Relaxed structures: MgGeN2

Hydrostatic pressure was applied to MgGeN2. The atoms and the lattice relaxed at each pressure.

MgGeN2 (I-42d), relaxed in r2SCAN (VASP):
{"group": "I-42d", "cell": {"a": 4.676, "c": 8.577}, "sites": [["Ge", "4b", 0, 0, 0.5], ["Mg", "4a", 0, 0, 0], ["N", "8d", 0.212, 0.75, 0.625]]}

MgGeN2 (I-42d), at 3 GPa, relaxed in r2SCAN (VASP):
{"group": "I-42d", "cell": {"a": 4.654, "c": 8.507}, "sites": [["Ge", "4b", 0, 0, 0.5], ["Mg", "4a", 0, 0, 0], ["N", "8d", 0.213, 0.75, 0.625]]}

MgGeN2 (I-42d), at 3 GPa, relaxed in PBEsol (VASP):
{"group": "I-42d", "cell": {"a": 4.673, "c": 8.454}, "sites": [["Ge", "4b", 0, 0, 0.5], ["Mg", "4a", 0, 0, 0], ["N", "8d", 0.2123, 0.75, 0.625]]}

MgGeN2 (I-42d), at 6 GPa, relaxed in r2SCAN (VASP):
{"group": "I-42d", "cell": {"a": 4.635, "c": 8.438}, "sites": [["Ge", "4b", 0, 0, 0.5], ["Mg", "4a", 0, 0, 0], ["N", "8d", 0.2138, 0.75, 0.625]]}

MgGeN2 (I-42d), at 6 GPa, relaxed in PBEsol (VASP):
{"group": "I-42d", "cell": {"a": 4.656, "c": 8.372}, "sites": [["Ge", "4b", 0, 0, 0.5], ["Mg", "4a", 0, 0, 0], ["N", "8d", 0.2132, 0.75, 0.625]]}

MgGeN2 (I-42d), at 9 GPa, relaxed in r2SCAN (VASP):
{"group": "I-42d", "cell": {"a": 4.618, "c": 8.369}, "sites": [["Ge", "4b", 0, 0, 0.5], ["Mg", "4a", 0, 0, 0], ["N", "8d", 0.2146, 0.75, 0.625]]}

MgGeN2 (I-42d), at 9 GPa, relaxed in PBEsol (VASP):
{"group": "I-42d", "cell": {"a": 4.642, "c": 8.285}, "sites": [["Ge", "4b", 0, 0, 0.5], ["Mg", "4a", 0, 0, 0], ["N", "8d", 0.214, 0.75, 0.625]]}
